Relaxed structures: MgTaN2

The outermost plane of Mg on both faces of a (110) film of MgTaN2 was replaced by Ca, Zn or Cd. The film has 16 atoms in its cell. They relaxed, at the in-plane lattice that an earlier step gave it.

A (110) film of MgTaN2, about 9 Å thick ({100} on the underlying cubic axes), relaxed in PBEsol (VASP):
16
Lattice="4.2543 0 0 0 4.352 0 0 0 19.5281" pbc="T T F"
N 0 0 6.433
Mg 0 2.176 6.442
N 2.127 2.176 6.449
Ta 2.127 0 6.624
Ta 2.127 2.176 8.612
Mg 0 0 8.701
N 2.127 0 8.678
N 0 2.176 8.652
Mg 0 2.176 10.827
N 0 0 10.876
Ta 2.127 0 10.916
N 2.127 2.176 10.85
Ta 2.127 2.176 12.904
Mg 0 0 13.086
N 2.127 0 13.079
N 0 2.176 13.095

A (110) film of MgTaN2, about 9 Å thick ({100} on the underlying cubic axes), with Ca for the outermost Mg, relaxed in PBEsol (VASP):
16
Lattice="4.2543 0 0 0 4.352 0 0 0 19.6622" pbc="T T F"
Ca 0 2.176 5.743
N 0 0 6.438
N 2.127 2.176 6.525
Ta 2.127 0 6.687
Ta 2.127 2.176 8.618
N 2.127 0 8.721
Mg 0 0 8.751
N 0 2.176 8.756
N 0 0 10.906
Mg 0 2.176 10.911
N 2.127 2.176 10.941
Ta 2.127 0 11.044
Ta 2.127 2.176 12.975
N 2.127 0 13.137
N 0 2.176 13.225
Ca 0 0 13.919

A (110) film of MgTaN2, about 9 Å thick ({100} on the underlying cubic axes), with Zn for the outermost Mg, relaxed in PBEsol (VASP):
16
Lattice="4.2543 0 0 0 4.352 0 0 0 19.6622" pbc="T T F"
N 0 0 6.511
Zn 0 2.176 6.52
N 2.127 2.176 6.504
Ta 2.127 0 6.683
N 2.127 0 8.74
N 0 2.176 8.734
Ta 2.127 2.176 8.678
Mg 0 0 8.76
N 0 0 10.928
Mg 0 2.176 10.902
N 2.127 2.176 10.922
Ta 2.127 0 10.984
Ta 2.127 2.176 12.979
Zn 0 0 13.142
N 2.127 0 13.158
N 0 2.176 13.151

A (110) film of MgTaN2, about 9 Å thick ({100} on the underlying cubic axes), with Cd for the outermost Mg, relaxed in PBEsol (VASP):
16
Lattice="4.2543 0 0 0 4.352 0 0 0 19.6622" pbc="T T F"
Cd 0 2.176 5.749
N 0 0 6.461
N 2.127 2.176 6.533
Ta 2.127 0 6.666
Mg 0 0 8.747
N 2.127 0 8.72
Ta 2.127 2.176 8.656
N 0 2.176 8.757
N 0 0 10.905
Mg 0 2.176 10.915
N 2.127 2.176 10.942
Ta 2.127 0 11.006
Ta 2.127 2.176 12.996
N 2.127 0 13.13
N 0 2.176 13.201
Cd 0 0 13.914
